Relaxed structures: VW

Biaxial strain was applied to VW in the (001) plane. Positive strain is tensile. Indices refer to the conventional cell of the ordered crystal (Cmmm). On the cubic axes of the simpler crystal in which V and W aren't told apart, (001) is of the type {110}. The atoms and the rest of the lattice relaxed, so that the only stress is the imposed one.

VW (Cmmm), -2% biaxial strain in the (001) plane, relaxed in PBEsol (ABINIT):
{"group": "Cmmm", "cell": {"a": 3.008, "b": 4.317, "c": 4.354}, "sites": [["V", "2a", 0, 0, 0], ["W", "2c", 0, 0.5, 0.5]]}

VW (Cmmm), -1% biaxial strain in the (001) plane, relaxed in PBEsol (ABINIT):
{"group": "Cmmm", "cell": {"a": 3.039, "b": 4.361, "c": 4.304}, "sites": [["V", "2a", 0, 0, 0], ["W", "2c", 0, 0.5, 0.5]]}

VW (Cmmm), +1% biaxial strain in the (001) plane, relaxed in PBEsol (ABINIT):
{"group": "Cmmm", "cell": {"a": 3.1, "b": 4.449, "c": 4.215}, "sites": [["V", "2a", 0, 0, 0], ["W", "2c", 0, 0.5, 0.5]]}

VW (Cmmm), +2% biaxial strain in the (001) plane, relaxed in PBEsol (ABINIT):
{"group": "Cmmm", "cell": {"a": 3.131, "b": 4.493, "c": 4.175}, "sites": [["V", "2a", 0, 0, 0], ["W", "2c", 0, 0.5, 0.5]]}

VW (Cmmm), +2% biaxial strain in the (001) plane, other dimensions held, relaxed in PBEsol (ABINIT):
{"group": "Cmmm", "cell": {"a": 3.131, "b": 4.493, "c": 4.257}, "sites": [["V", "2a", 0, 0, 0], ["W", "2c", 0, 0.5, 0.5]]}
